Relaxed structures: Sr4Ti3O10

The amount of Ga in Sr4Ti3O10 was varied, by putting it in place of one Ti atom (site 2 of 2) in cells of 68 and 34 atoms. In each cell the atoms and the lattice relaxed.

Sr4Ti3O10 (I4/mmm), relaxed in r2SCAN:
{"group": "I4/mmm", "cell": {"a": 3.905, "c": 28.145}, "sites": [["O", "4c", 0, 0.5, 0], ["O", "4e", 0, 0, 0.0694], ["O", "4e", 0, 0, 0.2093], ["O", "8g", 0, 0.5, 0.1389], ["Sr", "4e", 0, 0, 0.2976], ["Sr", "4e", 0, 0, 0.4315], ["Ti", "2a", 0, 0, 0], ["Ti", "4e", 0, 0, 0.1401]]}

Sr4Ti3O10 (I4/mmm), relaxed in r2SCAN+D3(BJ)-ATM:
{"group": "I4/mmm", "cell": {"a": 3.896, "c": 28.078}, "sites": [["O", "4c", 0, 0.5, 0], ["O", "4e", 0, 0, 0.0695], ["O", "4e", 0, 0, 0.2094], ["O", "8g", 0, 0.5, 0.1389], ["Sr", "4e", 0, 0, 0.2975], ["Sr", "4e", 0, 0, 0.4315], ["Ti", "2a", 0, 0, 0], ["Ti", "4e", 0, 0, 0.1401]]}

Ga substituting for Ti (site 2 of 2) in Sr4Ti3O10 (I4/mmm), 8.33% Ga, relaxed in r2SCAN:
68
Lattice="-7.8092 0 0 0 7.8092 0 1.9522 1.9522 -14.0795" pbc="T T T"
Ti -1.952 1.952 -14.064
Ti -5.857 5.857 -14.064
Ti -5.857 1.952 -14.048
Ti -1.953 5.857 -14.046
O -1.952 1.953 -12.152
O -5.857 5.857 -12.152
O -1.953 5.857 -12.155
O -5.857 1.952 -12.141
Sr -3.897 3.913 -12.099
Sr -0.008 3.913 -12.099
Sr -3.897 7.801 -12.099
Sr -0.008 7.801 -12.099
O -3.911 1.952 -10.174
O 0.006 1.952 -10.173
O -5.857 3.898 -10.174
O -1.952 3.88 -10.193
O -3.929 5.857 -10.193
O 0.025 5.857 -10.193
O -5.857 7.816 -10.173
O -1.952 7.834 -10.193
Ti -5.857 1.952 -10.082
Ti -1.952 1.952 -10.111
Ti -5.857 5.857 -10.111
Ga -1.952 5.857 -10.137
Sr -3.864 3.945 -8.39
Sr -0.04 3.945 -8.392
Sr -3.864 7.769 -8.392
Sr -0.041 7.769 -8.39
O -5.857 1.953 -8.185
O -1.953 1.952 -8.181
O -5.858 5.856 -8.181
O -1.952 5.857 -8.148
O -3.906 3.903 -5.89
O 0.001 3.903 -5.891
O -3.906 7.811 -5.891
O 0.002 7.811 -5.89
Sr -5.858 1.951 -5.709
Sr -1.951 1.952 -5.701
Sr -5.858 5.858 -5.701
Sr -1.952 5.858 -5.709
O -3.905 1.952 -3.911
O 0.001 1.953 -3.912
O -5.857 3.904 -3.911
Ti -3.905 3.904 -3.941
O -1.952 3.903 -3.911
Ti 0 3.905 -3.947
O -3.907 5.857 -3.911
O 0.002 5.856 -3.912
O -5.856 7.81 -3.912
Ti -3.905 7.809 -3.947
O -1.953 7.811 -3.912
Ti 0 7.809 -3.941
O -3.904 3.905 -1.965
O 0 3.905 -1.963
O -3.904 7.809 -1.963
O 0 7.809 -1.963
Sr -5.859 1.95 -1.932
Sr -1.95 1.95 -1.931
Sr -5.859 5.859 -1.931
Sr -1.95 5.859 -1.932
O -3.905 1.952 -0.02
O 0 1.953 -0.013
O -5.857 3.905 -0.02
O -1.952 3.905 -0.02
O -3.905 5.858 -0.02
O 0 5.857 -0.013
O -5.856 7.809 -0.013
O -1.953 7.809 -0.013

Ga substituting for Ti (site 2 of 2) in Sr4Ti3O10 (I4/mmm), 8.33% Ga, relaxed in PBEsol:
68
Lattice="-7.7783 0 -0.0001 0 7.7783 0.0001 1.9445 1.9445 -13.9969" pbc="T T T"
Ti -5.834 1.944 -13.968
Ti -1.945 1.944 -13.982
Ti -5.834 5.834 -13.982
Ti -1.945 5.834 -13.967
O -5.834 1.944 -12.063
O -1.945 1.945 -12.076
O -5.834 5.834 -12.076
O -1.945 5.834 -12.082
Sr -3.882 3.896 -12.026
Sr -0.007 3.896 -12.027
Sr -3.882 7.771 -12.027
Sr -0.007 7.771 -12.026
O -3.896 1.944 -10.11
O 0.006 1.945 -10.11
O -5.834 3.883 -10.11
O -1.945 3.862 -10.13
O -3.916 5.834 -10.13
Ga -1.945 5.834 -10.07
O 0.027 5.834 -10.13
O -5.834 7.785 -10.11
O -1.945 7.805 -10.13
Ti -5.834 1.944 -10.017
Ti -1.945 1.944 -10.044
Ti -5.834 5.834 -10.044
Sr -3.85 3.929 -8.341
Sr -0.04 3.929 -8.342
Sr -3.85 7.739 -8.342
Sr -0.04 7.739 -8.341
O -5.834 1.944 -8.123
O -1.945 1.944 -8.119
O -5.834 5.834 -8.119
O -1.945 5.834 -8.083
O -3.891 3.887 -5.867
O 0.002 3.887 -5.869
O -3.891 7.78 -5.869
O 0.002 7.78 -5.867
Sr -5.834 1.944 -5.672
Sr -1.944 1.944 -5.665
Sr -5.834 5.834 -5.665
Sr -1.944 5.834 -5.673
O -3.89 1.944 -3.893
O 0.001 1.945 -3.892
O -5.834 3.888 -3.893
Ti -3.889 3.889 -3.925
O -1.944 3.887 -3.892
Ti 0 3.889 -3.931
O -3.891 5.834 -3.892
O 0.002 5.833 -3.892
O -5.833 7.779 -3.892
Ti -3.889 7.778 -3.931
O -1.945 7.78 -3.892
Ti 0 7.778 -3.925
O -3.889 3.889 -1.957
O 0 3.889 -1.955
O -3.889 7.778 -1.955
O 0 7.778 -1.952
Sr -5.836 1.942 -1.921
Sr -1.942 1.942 -1.92
Sr -5.836 5.836 -1.92
Sr -1.942 5.836 -1.921
O -3.889 1.944 -0.024
O 0 1.945 -0.013
O -5.834 3.889 -0.024
O -1.944 3.889 -0.024
O -3.889 5.834 -0.024
O 0 5.834 -0.013
O -5.834 7.778 -0.013
O -1.945 7.778 -0.013

Ga substituting for Ti (site 2 of 2) in Sr4Ti3O10 (I4/mmm), 8.33% Ga, relaxed in r2SCAN+D3(BJ)-ATM:
68
Lattice="-7.7914 0 0 0 7.7914 0 1.9478 1.9478 -14.043" pbc="T T T"
Ti -5.844 1.948 -14.014
Ti -1.948 1.948 -14.029
Ti -5.844 5.844 -14.029
Ti -1.948 5.843 -14.01
O -5.844 1.947 -12.107
O -1.948 1.949 -12.118
Sr -3.887 3.904 -12.07
Sr -0.009 3.904 -12.07
O -5.842 5.844 -12.118
O -1.949 5.842 -12.121
Sr -3.887 7.783 -12.07
Sr -0.009 7.783 -12.07
O -1.948 3.872 -10.165
O -3.92 5.843 -10.165
O 0.024 5.843 -10.168
O -1.948 7.815 -10.168
Ti -5.843 1.948 -10.057
O -3.902 1.948 -10.149
Ti -1.948 1.948 -10.085
O 0.006 1.948 -10.147
O -5.844 3.889 -10.149
Ti -5.844 5.844 -10.085
Ga -1.948 5.844 -10.109
O -5.844 7.798 -10.147
Sr -3.856 3.935 -8.367
Sr -0.039 3.936 -8.369
Sr -3.855 7.752 -8.369
Sr -0.04 7.751 -8.367
O -5.842 1.949 -8.16
O -1.95 1.945 -8.156
O -5.846 5.842 -8.156
O -1.946 5.846 -8.124
O -3.896 3.895 -5.878
O 0 3.892 -5.88
O -3.899 7.792 -5.88
O 0.003 7.795 -5.878
Sr -5.844 1.947 -5.696
Sr -1.947 1.948 -5.688
Sr -5.843 5.844 -5.688
Sr -1.948 5.843 -5.696
O -3.896 1.947 -3.901
O 0.001 1.948 -3.899
O -5.844 3.895 -3.901
Ti -3.896 3.895 -3.931
O -1.947 3.894 -3.9
Ti 0 3.896 -3.938
O -3.898 5.844 -3.9
O 0.002 5.843 -3.902
O -5.843 7.792 -3.899
Ti -3.896 7.791 -3.938
O -1.948 7.793 -3.902
Ti 0 7.792 -3.932
O -3.896 3.896 -1.96
O 0 3.896 -1.958
O -3.895 7.791 -1.958
O -0.001 7.791 -1.957
Sr -5.845 1.946 -1.926
Sr -1.946 1.946 -1.924
Sr -5.845 5.845 -1.924
Sr -1.946 5.845 -1.926
O -3.896 1.947 -0.02
O 0 1.948 -0.013
O -5.844 3.896 -0.02
O -1.947 3.896 -0.019
O -3.896 5.844 -0.019
O 0 5.843 -0.012
O -5.843 7.791 -0.013
O -1.948 7.791 -0.012

Ga substituting for Ti (site 2 of 2) in Sr4Ti3O10 (I4/mmm), 16.7% Ga, spin-polarized, relaxed in r2SCAN:
34
Lattice="-3.9033 3.9033 0 -3.9033 -3.9033 0 -1.9517 -1.9517 14.0915" pbc="T T T"
Ti -3.903 -3.903 0.044
Ti -3.903 0 0.017
O -3.903 -3.903 1.924
O -3.903 0 1.913
Sr -5.855 -1.952 2.011
Sr -1.952 -1.952 2.012
O -3.903 -1.935 3.887
O -5.838 0 3.887
O -1.969 0 3.887
O -3.903 1.935 3.887
Ga -3.903 -3.903 3.975
Ti -3.903 0 3.988
Sr -5.855 -1.952 5.683
Sr -1.952 -1.952 5.685
O -3.903 -3.903 5.94
O -3.903 0 5.91
O -5.855 -1.952 8.203
O -1.952 -1.952 8.205
Sr -3.903 -3.903 8.361
Sr -3.903 0 8.383
Ti -5.855 -1.952 10.135
Ti -1.952 -1.952 10.141
O -5.857 -3.903 10.182
O -7.806 -1.953 10.182
O -3.904 -1.95 10.182
O -5.853 0 10.182
O -5.855 -1.952 12.127
O -1.952 -1.952 12.128
Sr -3.903 -3.903 12.157
Sr -3.903 0 12.161
O -5.855 -3.903 14.067
O -7.806 -1.952 14.067
O -3.904 -1.952 14.067
O -5.855 0 14.067

Ga substituting for Ti (site 2 of 2) in Sr4Ti3O10 (I4/mmm), 16.7% Ga, spin-polarized, relaxed in PBEsol:
34
Lattice="-3.888 3.888 0 -3.888 -3.888 0 -1.944 -1.944 14.011" pbc="T T T"
Ti -3.888 -3.888 0.041
Ti -3.888 0 0.02
O -3.888 -3.888 1.915
O -3.888 0 1.905
Sr -5.832 -1.944 2.004
Sr -1.944 -1.944 2.004
O -3.888 -1.924 3.867
O -5.812 0 3.867
O -1.964 0 3.867
O -3.888 1.924 3.867
Ga -3.888 -3.888 3.959
Ti -3.888 0 3.974
Sr -5.832 -1.944 5.655
Sr -1.944 -1.944 5.656
O -3.888 -3.888 5.924
O -3.888 0 5.892
O -5.832 -1.944 8.144
O -1.944 -1.944 8.146
Sr -3.888 -3.888 8.317
Sr -3.888 0 8.338
O -5.834 -3.888 10.119
O -7.776 -1.946 10.119
Ti -5.832 -1.944 10.074
O -3.888 -1.942 10.119
Ti -1.944 -1.944 10.079
O -5.83 0 10.119
Sr -3.888 -3.888 12.087
O -5.832 -1.944 12.051
O -1.944 -1.944 12.054
Sr -3.888 0 12.09
O -5.832 -3.888 13.98
O -7.776 -1.944 13.98
O -3.888 -1.944 13.98
O -5.832 0 13.98

Ga substituting for Ti (site 2 of 2) in Sr4Ti3O10 (I4/mmm), 16.7% Ga, spin-polarized, relaxed in r2SCAN+D3(BJ)-ATM:
34
Lattice="-3.8943 3.8943 0 -3.8944 -3.8944 0 -1.9472 -1.9472 14.0542" pbc="T T T"
Ti -3.894 -3.894 0.043
Ti -3.894 0 0.015
O -3.894 -3.894 1.922
O -3.894 0 1.912
Sr -5.842 -1.947 2.005
Sr -1.947 -1.947 2.005
O -3.894 -1.931 3.877
O -5.825 0 3.877
O -1.963 0 3.877
O -3.894 1.931 3.877
Ga -3.894 -3.894 3.964
Ti -3.894 0 3.976
Sr -5.842 -1.947 5.669
Sr -1.947 -1.947 5.671
O -3.894 -3.894 5.927
O -3.894 0 5.899
O -5.842 -1.947 8.176
O -1.947 -1.947 8.178
Sr -3.894 -3.894 8.337
Sr -3.894 0 8.358
Ti -5.842 -1.947 10.106
Ti -1.947 -1.947 10.114
O -5.843 -3.894 10.155
O -7.788 -1.949 10.155
O -3.895 -1.946 10.155
O -5.84 -0.001 10.155
Sr -3.894 -3.894 12.125
O -5.842 -1.947 12.095
O -1.947 -1.947 12.097
Sr -3.894 0 12.128
O -5.842 -3.894 14.032
O -7.788 -1.947 14.032
O -3.895 -1.947 14.032
O -5.841 -0.001 14.032
